Relaxed structures: AuO2F6

Hydrostatic pressure was applied to AuO2F6. The atoms and the lattice relaxed at each pressure.

AuO2F6 (P-1), spin-polarized, relaxed in r2SCAN+D3(BJ) (our DFT code):
{"group": "P-1", "cell": {"a": 4.982, "b": 5.022, "c": 5.103, "alpha": 102.38, "beta": 105.04, "gamma": 98.51}, "sites": [["Au", "1a", 0, 0, 0], ["F", "2i", 0.0288, 0.7785, 0.6576], ["F", "2i", 0.2177, 0.3327, 0.9709], ["F", "2i", 0.345, 0.9316, 0.2144], ["O", "2i", 0.4466, 0.4806, 0.5819]]}

AuO2F6 (P-1), spin-polarized, relaxed in rVV10 (our DFT code):
{"group": "P-1", "cell": {"a": 4.958, "b": 5.082, "c": 5.117, "alpha": 102.78, "beta": 105.05, "gamma": 97.57}, "sites": [["Au", "1a", 0, 0, 0], ["F", "2i", 0.0293, 0.7777, 0.6485], ["F", "2i", 0.2164, 0.3358, 0.9711], ["F", "2i", 0.3552, 0.9279, 0.2139], ["O", "2i", 0.448, 0.4788, 0.5846]]}

AuO2F6 (P-1), spin-polarized, relaxed in r2SCAN+D3(BJ)-ATM (our DFT code):
{"group": "P-1", "cell": {"a": 4.993, "b": 5.033, "c": 5.116, "alpha": 102.4, "beta": 105.1, "gamma": 98.57}, "sites": [["Au", "1a", 0, 0, 0], ["F", "2i", 0.0283, 0.7785, 0.6584], ["F", "2i", 0.2179, 0.332, 0.9711], ["F", "2i", 0.3442, 0.9317, 0.2143], ["O", "2i", 0.4467, 0.4803, 0.5816]]}

AuO2F6 (P-1), spin-polarized, relaxed in HSE06+D3(BJ) (our DFT code):
{"group": "P-1", "cell": {"a": 5.087, "b": 5.125, "c": 5.204, "alpha": 106.31, "beta": 100.74, "gamma": 98.62}, "sites": [["Au", "1a", 0, 0, 0], ["F", "2i", 0.0859, 0.6797, 0.7763], ["F", "2i", 0.2241, 0.976, 0.3238], ["F", "2i", 0.3122, 0.2347, 0.9738], ["O", "2i", 0.488, 0.4445, 0.5759]]}

AuO2F6 (P-1), spin-polarized, relaxed in vdW-DF-C09 (SIESTA):
{"group": "P-1", "cell": {"a": 4.855, "b": 4.998, "c": 5.032, "alpha": 102.99, "beta": 104.68, "gamma": 97.73}, "sites": [["Au", "1a", 0, 0, 0], ["F", "2i", 0.0341, 0.777, 0.6429], ["F", "2i", 0.2152, 0.3447, 0.9717], ["F", "2i", 0.3636, 0.9332, 0.2171], ["O", "2i", 0.4464, 0.4769, 0.5874]]}

AuO2F6 (P-1), at 1 GPa, spin-polarized, relaxed in r2SCAN+D3(BJ) (our DFT code):
{"group": "P-1", "cell": {"a": 4.891, "b": 4.951, "c": 5.008, "alpha": 102.46, "beta": 104.38, "gamma": 98.04}, "sites": [["Au", "1a", 0, 0, 0], ["F", "2i", 0.0331, 0.7785, 0.6509], ["F", "2i", 0.2156, 0.3383, 0.9695], ["F", "2i", 0.3514, 0.9318, 0.2144], ["O", "2i", 0.4469, 0.4801, 0.5846]]}

AuO2F6 (P-1), at 1 GPa, spin-polarized, relaxed in rVV10 (our DFT code):
{"group": "P-1", "cell": {"a": 4.885, "b": 5.013, "c": 5.028, "alpha": 102.72, "beta": 104.52, "gamma": 97.25}, "sites": [["Au", "1a", 0, 0, 0], ["F", "2i", 0.0332, 0.7774, 0.6429], ["F", "2i", 0.2149, 0.341, 0.9698], ["F", "2i", 0.3602, 0.9279, 0.2149], ["O", "2i", 0.4475, 0.4796, 0.5869]]}

AuO2F6 (P-1), at 1 GPa, spin-polarized, relaxed in r2SCAN+D3(BJ)-ATM (our DFT code):
{"group": "P-1", "cell": {"a": 4.9, "b": 4.959, "c": 5.017, "alpha": 102.43, "beta": 104.44, "gamma": 98.09}, "sites": [["Au", "1a", 0, 0, 0], ["F", "2i", 0.0327, 0.7786, 0.6516], ["F", "2i", 0.2157, 0.3378, 0.9695], ["F", "2i", 0.3508, 0.9318, 0.2144], ["O", "2i", 0.4468, 0.4801, 0.5843]]}

AuO2F6 (P-1), at 1 GPa, spin-polarized, relaxed in HSE06+D3(BJ) (our DFT code):
{"group": "P-1", "cell": {"a": 4.99, "b": 5.008, "c": 5.068, "alpha": 105.51, "beta": 100.61, "gamma": 98.06}, "sites": [["Au", "1a", 0, 0, 0], ["F", "2i", 0.0811, 0.6665, 0.779], ["F", "2i", 0.2214, 0.9712, 0.3336], ["F", "2i", 0.323, 0.2261, 0.9692], ["O", "2i", 0.493, 0.4432, 0.5793]]}

AuO2F6 (P-1), at 1 GPa, spin-polarized, relaxed in vdW-DF-C09 (SIESTA):
{"group": "P-1", "cell": {"a": 4.777, "b": 4.957, "c": 4.961, "alpha": 103.84, "beta": 97.5, "gamma": 103.42}, "sites": [["Au", "1a", 0, 0, 0], ["F", "2i", 0.0392, 0.635, 0.7761], ["F", "2i", 0.2148, 0.9734, 0.349], ["F", "2i", 0.3662, 0.2154, 0.9336], ["O", "2i", 0.4498, 0.589, 0.4696]]}

AuO2F6 (P-1), at 2 GPa, spin-polarized, relaxed in r2SCAN+D3(BJ) (our DFT code):
{"group": "P-1", "cell": {"a": 4.828, "b": 4.902, "c": 4.94, "alpha": 102.57, "beta": 103.9, "gamma": 97.74}, "sites": [["Au", "1a", 0, 0, 0], ["F", "2i", 0.0361, 0.7784, 0.6457], ["F", "2i", 0.2143, 0.3423, 0.9689], ["F", "2i", 0.3558, 0.932, 0.2146], ["O", "2i", 0.4473, 0.4794, 0.5865]]}

AuO2F6 (P-1), at 2 GPa, spin-polarized, relaxed in rVV10 (our DFT code):
{"group": "P-1", "cell": {"a": 4.832, "b": 4.961, "c": 4.962, "alpha": 102.72, "beta": 97.04, "gamma": 104.09}, "sites": [["Au", "1a", 0, 0, 0], ["F", "2i", 0.0361, 0.6383, 0.7771], ["F", "2i", 0.2139, 0.969, 0.3449], ["F", "2i", 0.3637, 0.2157, 0.928], ["O", "2i", 0.4476, 0.5888, 0.4798]]}

AuO2F6 (P-1), at 2 GPa, spin-polarized, relaxed in r2SCAN+D3(BJ)-ATM (our DFT code):
{"group": "P-1", "cell": {"a": 4.836, "b": 4.907, "c": 4.947, "alpha": 102.53, "beta": 103.97, "gamma": 97.78}, "sites": [["Au", "1a", 0, 0, 0], ["F", "2i", 0.0357, 0.7784, 0.6464], ["F", "2i", 0.2145, 0.3419, 0.9688], ["F", "2i", 0.3553, 0.9319, 0.2146], ["O", "2i", 0.4471, 0.4796, 0.5863]]}

AuO2F6 (P-1), at 2 GPa, spin-polarized, relaxed in HSE06+D3(BJ) (our DFT code):
{"group": "P-1", "cell": {"a": 4.898, "b": 4.948, "c": 4.99, "alpha": 101.79, "beta": 104.24, "gamma": 97.47}, "sites": [["Au", "1a", 0, 0, 0], ["F", "2i", 0.0354, 0.7799, 0.6569], ["F", "2i", 0.2185, 0.3305, 0.9694], ["F", "2i", 0.3433, 0.9258, 0.2166], ["O", "2i", 0.4476, 0.4842, 0.5838]]}

AuO2F6 (P-1), at 2 GPa, spin-polarized, relaxed in vdW-DF-C09 (SIESTA):
{"group": "P-1", "cell": {"a": 4.76, "b": 4.885, "c": 4.901, "alpha": 103.12, "beta": 103.8, "gamma": 97.28}, "sites": [["Au", "1a", 0, 0, 0], ["F", "2i", 0.0385, 0.7752, 0.6329], ["F", "2i", 0.2141, 0.3531, 0.9711], ["F", "2i", 0.3695, 0.9317, 0.2174], ["O", "2i", 0.4465, 0.4769, 0.591]]}

AuO2F6 (P-1), at 3 GPa, spin-polarized, relaxed in r2SCAN+D3(BJ) (our DFT code):
{"group": "P-1", "cell": {"a": 4.781, "b": 4.86, "c": 4.887, "alpha": 102.61, "beta": 103.58, "gamma": 97.54}, "sites": [["Au", "1a", 0, 0, 0], ["F", "2i", 0.0384, 0.7782, 0.6418], ["F", "2i", 0.2137, 0.3456, 0.9685], ["F", "2i", 0.3591, 0.9319, 0.2151], ["O", "2i", 0.4473, 0.4792, 0.5879]]}

AuO2F6 (P-1), at 3 GPa, spin-polarized, relaxed in rVV10 (our DFT code):
{"group": "P-1", "cell": {"a": 4.79, "b": 4.911, "c": 4.919, "alpha": 102.75, "beta": 96.91, "gamma": 103.79}, "sites": [["Au", "1a", 0, 0, 0], ["F", "2i", 0.0384, 0.6348, 0.7767], ["F", "2i", 0.2134, 0.9687, 0.3482], ["F", "2i", 0.3665, 0.2165, 0.9284], ["O", "2i", 0.4472, 0.5902, 0.4803]]}

AuO2F6 (P-1), at 3 GPa, spin-polarized, relaxed in r2SCAN+D3(BJ)-ATM (our DFT code):
{"group": "P-1", "cell": {"a": 4.788, "b": 4.864, "c": 4.893, "alpha": 102.59, "beta": 103.64, "gamma": 97.56}, "sites": [["Au", "1a", 0, 0, 0], ["F", "2i", 0.038, 0.7782, 0.6423], ["F", "2i", 0.2137, 0.3451, 0.9685], ["F", "2i", 0.3586, 0.9319, 0.215], ["O", "2i", 0.4473, 0.4794, 0.5878]]}

AuO2F6 (P-1), at 3 GPa, spin-polarized, relaxed in HSE06+D3(BJ) (our DFT code):
{"group": "P-1", "cell": {"a": 4.843, "b": 4.897, "c": 4.928, "alpha": 101.8, "beta": 103.85, "gamma": 97.28}, "sites": [["Au", "1a", 0, 0, 0], ["F", "2i", 0.0381, 0.7798, 0.6525], ["F", "2i", 0.2169, 0.335, 0.9684], ["F", "2i", 0.3478, 0.9269, 0.2168], ["O", "2i", 0.4475, 0.4838, 0.5853]]}

AuO2F6 (P-1), at 3 GPa, spin-polarized, relaxed in vdW-DF-C09 (SIESTA):
{"group": "P-1", "cell": {"a": 4.714, "b": 4.852, "c": 4.858, "alpha": 103.14, "beta": 103.52, "gamma": 97.13}, "sites": [["Au", "1a", 0, 0, 0], ["F", "2i", 0.0405, 0.7757, 0.6295], ["F", "2i", 0.214, 0.3558, 0.9712], ["F", "2i", 0.3726, 0.9314, 0.2178], ["O", "2i", 0.4464, 0.476, 0.5919]]}

AuO2F6 (P-1), at 4 GPa, spin-polarized, relaxed in r2SCAN+D3(BJ) (our DFT code):
{"group": "P-1", "cell": {"a": 4.743, "b": 4.824, "c": 4.842, "alpha": 102.72, "beta": 103.3, "gamma": 97.35}, "sites": [["Au", "1a", 0, 0, 0], ["F", "2i", 0.0402, 0.778, 0.6381], ["F", "2i", 0.2131, 0.3482, 0.9684], ["F", "2i", 0.3617, 0.932, 0.2153], ["O", "2i", 0.4475, 0.4791, 0.5892]]}

AuO2F6 (P-1), at 4 GPa, spin-polarized, relaxed in rVV10 (our DFT code):
{"group": "P-1", "cell": {"a": 4.757, "b": 4.867, "c": 4.882, "alpha": 102.76, "beta": 96.78, "gamma": 103.52}, "sites": [["Au", "1a", 0, 0, 0], ["F", "2i", 0.0403, 0.6317, 0.7764], ["F", "2i", 0.2133, 0.9686, 0.3509], ["F", "2i", 0.3687, 0.2172, 0.9283], ["O", "2i", 0.4471, 0.5915, 0.4809]]}

AuO2F6 (P-1), at 4 GPa, spin-polarized, relaxed in r2SCAN+D3(BJ)-ATM (our DFT code):
{"group": "P-1", "cell": {"a": 4.749, "b": 4.829, "c": 4.848, "alpha": 102.68, "beta": 103.35, "gamma": 97.38}, "sites": [["Au", "1a", 0, 0, 0], ["F", "2i", 0.0399, 0.778, 0.6387], ["F", "2i", 0.2132, 0.3479, 0.9684], ["F", "2i", 0.3613, 0.932, 0.2153], ["O", "2i", 0.4474, 0.4793, 0.5891]]}

AuO2F6 (P-1), at 4 GPa, spin-polarized, relaxed in HSE06+D3(BJ) (our DFT code):
{"group": "P-1", "cell": {"a": 4.795, "b": 4.86, "c": 4.876, "alpha": 102.08, "beta": 103.39, "gamma": 97.08}, "sites": [["Au", "1a", 0, 0, 0], ["F", "2i", 0.0407, 0.7796, 0.648], ["F", "2i", 0.2152, 0.3386, 0.9682], ["F", "2i", 0.3514, 0.9283, 0.2164], ["O", "2i", 0.4484, 0.4822, 0.5869]]}

AuO2F6 (P-1), at 4 GPa, spin-polarized, relaxed in vdW-DF-C09 (SIESTA):
{"group": "P-1", "cell": {"a": 4.679, "b": 4.815, "c": 4.826, "alpha": 103.33, "beta": 96.99, "gamma": 103.17}, "sites": [["Au", "1a", 0, 0, 0], ["F", "2i", 0.0419, 0.6255, 0.7751], ["F", "2i", 0.2136, 0.9712, 0.3579], ["F", "2i", 0.3749, 0.2175, 0.9312], ["O", "2i", 0.4465, 0.5931, 0.4757]]}
